Relaxed structures: NiCuGa

In NiCuGa, every Ga atom was replaced by Al, Ge or In. Each began in the structure of NiCuGa, and the atoms and the lattice relaxed within its symmetry.

NiCuGa (Amm2), relaxed in rVV10 (VASP):
{"group": "Amm2", "cell": {"a": 4.124, "b": 5.105, "c": 8.449}, "sites": [["Cu", "2a", 0, 0, 0.7462], ["Cu", "2b", 0.5, 0, 0.5571], ["Ga", "2a", 0, 0, 0.253], ["Ga", "2b", 0.5, 0, 0.9496], ["Ni", "4d", 0, 0.2481, 0.9994]]}

NiCuGa (Amm2), relaxed in OFR2 (VASP):
{"group": "Amm2", "cell": {"a": 4.028, "b": 4.981, "c": 8.24}, "sites": [["Cu", "2a", 0, 0, 0.7466], ["Cu", "2b", 0.5, 0, 0.5572], ["Ga", "2a", 0, 0, 0.2527], ["Ga", "2b", 0.5, 0, 0.949], ["Ni", "4d", 0, 0.2482, 0.9996]]}

NiCuGa (Amm2), relaxed in AM05 (SIESTA):
{"group": "Amm2", "cell": {"a": 4.03, "b": 4.978, "c": 8.271}, "sites": [["Cu", "2a", 0, 0, 0.7471], ["Cu", "2b", 0.5, 0, 0.5641], ["Ga", "2a", 0, 0, 0.2514], ["Ga", "2b", 0.5, 0, 0.9431], ["Ni", "4d", 0, 0.2497, 0.9995]]}

NiCuAl (Amm2), relaxed in PBEsol (our DFT code):
{"group": "Amm2", "cell": {"a": 4.026, "b": 4.966, "c": 8.231}, "sites": [["Al", "2a", 0, 0, 0.2514], ["Al", "2b", 0.5, 0, 0.9425], ["Cu", "2a", 0, 0, 0.7478], ["Cu", "2b", 0.5, 0, 0.5631], ["Ni", "4d", 0, 0.2495, 0]]}

NiCuAl (Amm2), relaxed in AM05 (SIESTA):
{"group": "Amm2", "cell": {"a": 4.029, "b": 4.973, "c": 8.23}, "sites": [["Al", "2a", 0, 0, 0.2507], ["Al", "2b", 0.5, 0, 0.9424], ["Cu", "2a", 0, 0, 0.7477], ["Cu", "2b", 0.5, 0, 0.5645], ["Ni", "4d", 0, 0.2499, 0.4996]]}

NiCuGe (Amm2), unstable to distortion according to a learned potential, relaxed in PBEsol (our DFT code):
{"group": "Amm2", "cell": {"a": 4.036, "b": 4.947, "c": 8.267}, "sites": [["Cu", "2a", 0, 0, 0.7466], ["Cu", "2b", 0.5, 0, 0.5681], ["Ge", "2a", 0, 0, 0.2505], ["Ge", "2b", 0.5, 0, 0.9433], ["Ni", "4d", 0, 0.2483, 0.9981]]}

NiCuGe (Amm2), unstable to distortion according to a learned potential, relaxed in AM05 (SIESTA):
{"group": "Amm2", "cell": {"a": 4.041, "b": 4.951, "c": 8.278}, "sites": [["Cu", "2a", 0, 0, 0.7467], ["Cu", "2b", 0.5, 0, 0.5715], ["Ge", "2a", 0, 0, 0.2497], ["Ge", "2b", 0.5, 0, 0.9405], ["Ni", "4d", 0, 0.2488, 0.9982]]}

NiCuIn (Amm2), relaxed in PBEsol (our DFT code):
{"group": "Amm2", "cell": {"a": 4.185, "b": 5.192, "c": 8.703}, "sites": [["Cu", "2a", 0, 0, 0.7447], ["Cu", "2b", 0.5, 0, 0.5705], ["In", "2a", 0, 0, 0.2499], ["In", "2b", 0.5, 0, 0.9348], ["Ni", "4d", 0, 0.2393, 0.5024]]}

NiCuIn (Amm2), relaxed in rVV10 (VASP):
{"group": "Amm2", "cell": {"a": 4.284, "b": 5.328, "c": 8.923}, "sites": [["Cu", "2a", 0, 0, 0.7441], ["Cu", "2b", 0.5, 0, 0.5689], ["In", "2a", 0, 0, 0.2501], ["In", "2b", 0.5, 0, 0.9367], ["Ni", "4d", 0, 0.2389, 0.5025]]}

NiCuIn (Amm2), relaxed in OFR2 (VASP):
{"group": "Amm2", "cell": {"a": 4.186, "b": 5.199, "c": 8.707}, "sites": [["Cu", "2a", 0, 0, 0.7446], ["Cu", "2b", 0.5, 0, 0.5694], ["In", "2a", 0, 0, 0.25], ["In", "2b", 0.5, 0, 0.9357], ["Ni", "4d", 0, 0.2392, 0.5025]]}

NiCuIn (Amm2), relaxed in HSE06 (our DFT code):
{"group": "Amm2", "cell": {"a": 4.237, "b": 5.287, "c": 8.731}, "sites": [["Cu", "2a", 0, 0, 0.7436], ["Cu", "2b", 0.5, 0, 0.5632], ["In", "2a", 0, 0, 0.2532], ["In", "2b", 0.5, 0, 0.9397], ["Ni", "4d", 0, 0.2451, 0.5025]]}

NiCuIn (Amm2), relaxed in AM05 (SIESTA):
{"group": "Amm2", "cell": {"a": 4.188, "b": 5.206, "c": 8.72}, "sites": [["Cu", "2a", 0, 0, 0.7441], ["Cu", "2b", 0.5, 0, 0.5719], ["In", "2a", 0, 0, 0.2495], ["In", "2b", 0.5, 0, 0.9343], ["Ni", "4d", 0, 0.2384, 0.5025]]}

NiCuAl (Amm2), held on the lattice of NiCuGa, relaxed in r2SCAN (our DFT code):
{"group": "Amm2", "cell": {"a": 4.047, "b": 5.012, "c": 8.264}, "sites": [["Al", "2a", 0, 0, 0.2529], ["Al", "2b", 0.5, 0, 0.9491], ["Cu", "2a", 0, 0, 0.7473], ["Cu", "2b", 0.5, 0, 0.5546], ["Ni", "4d", 0, 0.2481, 0.0004]]}

NiCuAl (Amm2), held on the lattice of NiCuGa, relaxed in PBEsol (our DFT code):
{"group": "Amm2", "cell": {"a": 4.03, "b": 4.977, "c": 8.261}, "sites": [["Al", "2a", 0, 0, 0.2515], ["Al", "2b", 0.5, 0, 0.9429], ["Cu", "2a", 0, 0, 0.7477], ["Cu", "2b", 0.5, 0, 0.5626], ["Ni", "4d", 0, 0.2494, 0]]}

NiCuAl (Amm2), held on the lattice of NiCuGa, relaxed in AM05 (SIESTA):
{"group": "Amm2", "cell": {"a": 4.03, "b": 4.979, "c": 8.271}, "sites": [["Al", "2a", 0, 0, 0.2505], ["Al", "2b", 0.5, 0, 0.9425], ["Cu", "2a", 0, 0, 0.7478], ["Cu", "2b", 0.5, 0, 0.5649], ["Ni", "4d", 0, 0.2498, 0.4995]]}
